Relaxed structures: TlPtAsO6

In TlPtAsO6, every As atom was replaced by P, Sb or Bi. Each began in the structure of TlPtAsO6, and the atoms and the lattice relaxed within its symmetry.

TlPtAsO6 (P312), relaxed in PBEsol (VASP):
{"group": "P312", "cell": {"a": 5.089, "c": 4.729}, "sites": [["As", "1b", 0, 0, 0.5], ["O", "6l", 0.3155, 0.0253, 0.2782], ["Pt", "1f", "2/3", "1/3", 0.5], ["Tl", "1c", "1/3", "2/3", 0]]}

TlPtAsO6 (P312), relaxed in TM (VASP):
{"group": "P312", "cell": {"a": 5.099, "c": 4.73}, "sites": [["As", "1b", 0, 0, 0.5], ["O", "6l", 0.3128, 0.0234, 0.2772], ["Pt", "1f", "2/3", "1/3", 0.5], ["Tl", "1c", "1/3", "2/3", 0]]}

TlPtPO6 (P312), relaxed in PBEsol (VASP):
{"group": "P312", "cell": {"a": 4.948, "c": 4.687}, "sites": [["O", "6l", 0.2938, 0.0173, 0.2884], ["P", "1b", 0, 0, 0.5], ["Pt", "1f", "2/3", "1/3", 0.5], ["Tl", "1c", "1/3", "2/3", 0]]}

TlPtPO6 (P312), relaxed in TM (VASP):
{"group": "P312", "cell": {"a": 4.965, "c": 4.682}, "sites": [["O", "6l", 0.2919, 0.0158, 0.2872], ["P", "1b", 0, 0, 0.5], ["Pt", "1f", "2/3", "1/3", 0.5], ["Tl", "1c", "1/3", "2/3", 0]]}

TlPtSbO6 (P312), relaxed in PBEsol (VASP):
{"group": "P312", "cell": {"a": 5.271, "c": 4.716}, "sites": [["O", "6l", 0.3351, 0.0298, 0.27], ["Pt", "1f", "2/3", "1/3", 0.5], ["Sb", "1b", 0, 0, 0.5], ["Tl", "1c", "1/3", "2/3", 0]]}

TlPtSbO6 (P312), relaxed in TM (VASP):
{"group": "P312", "cell": {"a": 5.277, "c": 4.722}, "sites": [["O", "6l", 0.3321, 0.0279, 0.2687], ["Pt", "1f", "2/3", "1/3", 0.5], ["Sb", "1b", 0, 0, 0.5], ["Tl", "1c", "1/3", "2/3", 0]]}

TlPtBiO6 (P312), relaxed in PBEsol (VASP):
{"group": "P312", "cell": {"a": 5.444, "c": 4.638}, "sites": [["Bi", "1b", 0, 0, 0.5], ["O", "6l", 0.3555, 0.0366, 0.2629], ["Pt", "1f", "2/3", "1/3", 0.5], ["Tl", "1c", "1/3", "2/3", 0]]}

TlPtBiO6 (P312), relaxed in TM (VASP):
{"group": "P312", "cell": {"a": 5.46, "c": 4.64}, "sites": [["Bi", "1b", 0, 0, 0.5], ["O", "6l", 0.3535, 0.0348, 0.2609], ["Pt", "1f", "2/3", "1/3", 0.5], ["Tl", "1c", "1/3", "2/3", 0]]}

TlPtPO6 (P312), held on the lattice of TlPtAsO6, relaxed in r2SCAN (VASP):
{"group": "P312", "cell": {"a": 5.083, "c": 4.721}, "sites": [["O", "6l", 0.2918, 0.0179, 0.2924], ["P", "1b", 0, 0, 0.5], ["Pt", "1f", "2/3", "1/3", 0.5], ["Tl", "1c", "1/3", "2/3", 0]]}

TlPtPO6 (P312), held on the lattice of TlPtAsO6, relaxed in PBEsol (VASP):
{"group": "P312", "cell": {"a": 5.089, "c": 4.729}, "sites": [["O", "6l", 0.2944, 0.021, 0.2918], ["P", "1b", 0, 0, 0.5], ["Pt", "1f", "2/3", "1/3", 0.5], ["Tl", "1c", "1/3", "2/3", 0]]}

TlPtPO6 (P312), held on the lattice of TlPtAsO6, relaxed in TM (VASP):
{"group": "P312", "cell": {"a": 5.099, "c": 4.73}, "sites": [["O", "6l", 0.2923, 0.019, 0.2906], ["P", "1b", 0, 0, 0.5], ["Pt", "1f", "2/3", "1/3", 0.5], ["Tl", "1c", "1/3", "2/3", 0]]}
